Relaxed structures: RhPtNiAl3

One point defect at a time was put into RhPtNiAl3: Al-on-Pt antisite; N interstitial. The perfect cell has 24 atoms. Its lattice was held, and the atoms relaxed.

A neutral Al-on-Pt antisite in RhPtNiAl3 (P4mm), 24-atom cell, relaxed in r2SCAN (doubtful: the result may have an error that comes from the set-up or the analysis):
{"group": "I4mm", "cell": {"a": 5.877, "c": 18.255}, "sites": [["Al", "2a", 0, 0, 0.9943], ["Al", "8c", 0.2428, 0.2428, 0.4059], ["Al", "8c", 0.2474, 0.2474, 0.5894], ["Al", "8c", 0.2495, 0.2495, 0.7549], ["Ni", "2a", 0, 0, 0.3271], ["Ni", "2a", 0, 0, 0.8372], ["Ni", "4b", 0, 0.5, 0.33], ["Pt", "2a", 0, 0, 0.5021], ["Pt", "4b", 0, 0.5, 0.4985], ["Rh", "2a", 0, 0, 0.1672], ["Rh", "2a", 0, 0, 0.673], ["Rh", "4b", 0, 0.5, 0.1709]]}

A neutral Al-on-Pt antisite in RhPtNiAl3 (P4mm), 24-atom cell, relaxed in PBEsol (doubtful: the result may have an error that comes from the set-up or the analysis):
{"group": "I4mm", "cell": {"a": 5.857, "c": 18.295}, "sites": [["Al", "2a", 0, 0, 0.9942], ["Al", "8c", 0.2428, 0.2428, 0.4057], ["Al", "8c", 0.2474, 0.2474, 0.5896], ["Al", "8c", 0.2494, 0.2494, 0.7548], ["Ni", "2a", 0, 0, 0.3271], ["Ni", "2a", 0, 0, 0.8372], ["Ni", "4b", 0, 0.5, 0.33], ["Pt", "2a", 0, 0, 0.5015], ["Pt", "4b", 0, 0.5, 0.4985], ["Rh", "2a", 0, 0, 0.1677], ["Rh", "2a", 0, 0, 0.673], ["Rh", "4b", 0, 0.5, 0.1711]]}

A neutral Al-on-Pt antisite in RhPtNiAl3 (P4mm), 24-atom cell, relaxed in r2SCAN+SOC (doubtful: the result may have an error that comes from the set-up or the analysis):
{"group": "I4mm", "cell": {"a": 5.874, "c": 18.258}, "sites": [["Al", "2a", 0, 0, 0.9941], ["Al", "8c", 0.2427, 0.2427, 0.406], ["Al", "8c", 0.2476, 0.2476, 0.5892], ["Al", "8c", 0.2494, 0.2494, 0.7549], ["Ni", "2a", 0, 0, 0.327], ["Ni", "2a", 0, 0, 0.8373], ["Ni", "4b", 0, 0.5, 0.33], ["Pt", "2a", 0, 0, 0.5023], ["Pt", "4b", 0, 0.5, 0.4986], ["Rh", "2a", 0, 0, 0.1672], ["Rh", "2a", 0, 0, 0.6729], ["Rh", "4b", 0, 0.5, 0.1708]]}

A neutral N interstitial in RhPtNiAl3 (P4mm), 24-atom cell, relaxed in r2SCAN:
25
Lattice="0 5.8769 0 -5.8769 0 0 2.9385 2.9385 9.1277" pbc="T T T"
Pt -2.954 2.937 0.004
Pt -2.954 5.866 0.004
Pt -0.013 2.934 0.2
Pt -0.013 5.869 0.2
Al -4.393 1.463 1.707
Al -1.521 1.463 1.703
Al -4.42 4.401 1.722
Al -1.495 4.401 1.718
Rh -2.957 2.928 3.174
Rh -0.03 2.904 3.228
Rh -2.957 5.875 3.174
Rh -0.03 5.899 3.228
Al 1.362 4.401 4.643
Al -1.421 4.401 4.69
Al -1.532 7.34 4.809
Al 1.498 7.34 4.782
Ni -3.016 3.261 6.009
Ni -3.016 5.541 6.009
Ni 0.022 2.908 6.169
Ni 0.022 5.895 6.169
N -2.88 7.34 6.321
Al -1.503 4.401 7.574
Al 1.469 4.401 7.607
Al -1.479 7.34 7.591
Al 1.525 7.34 7.564

A neutral N interstitial in RhPtNiAl3 (P4mm), 24-atom cell, relaxed in PBEsol:
25
Lattice="0 5.8572 0 -5.8572 0 0 2.9286 2.9286 9.1473" pbc="T T T"
Pt -2.944 2.924 0.017
Pt -2.944 5.849 0.017
Pt -0.013 2.922 0.198
Pt -0.013 5.851 0.198
Al -4.381 1.458 1.715
Al -1.518 1.458 1.709
Al -4.404 4.386 1.728
Al -1.496 4.386 1.721
Rh -2.949 2.918 3.188
Rh -0.037 2.895 3.225
Rh -2.949 5.855 3.188
Rh -0.037 5.878 3.225
Al 1.35 4.386 4.639
Al -1.422 4.386 4.706
Al -1.518 7.315 4.817
Al 1.481 7.315 4.779
Ni -3.031 3.244 6.018
Ni -3.031 5.529 6.018
Ni 0.038 2.905 6.179
Ni 0.038 5.868 6.179
N -2.835 7.315 6.347
Al -1.5 4.386 7.58
Al 1.463 4.386 7.627
Al -1.446 7.315 7.621
Al 1.527 7.315 7.581

A neutral N interstitial in RhPtNiAl3 (P4mm), 24-atom cell, relaxed in r2SCAN+SOC:
25
Lattice="0 5.8738 0 -5.8738 0 0 2.9369 2.9369 9.1289" pbc="T T T"
Pt -2.952 2.935 0.002
Pt -2.952 5.862 0.002
Pt -0.013 2.932 0.205
Pt -0.013 5.866 0.205
Al -4.388 1.462 1.705
Al -1.521 1.462 1.701
Al -4.414 4.399 1.721
Al -1.495 4.399 1.717
Rh -2.954 2.926 3.175
Rh -0.026 2.901 3.226
Rh -2.954 5.872 3.175
Rh -0.026 5.896 3.226
Al 1.363 4.399 4.647
Al -1.415 4.399 4.685
Al -1.53 7.336 4.81
Al 1.498 7.336 4.787
Ni -3 3.259 6.004
Ni -3 5.538 6.004
Ni 0.014 2.909 6.17
Ni 0.014 5.889 6.17
N -2.895 7.336 6.327
Al -1.505 4.399 7.579
Al 1.473 4.399 7.605
Al -1.487 7.336 7.593
Al 1.516 7.336 7.572
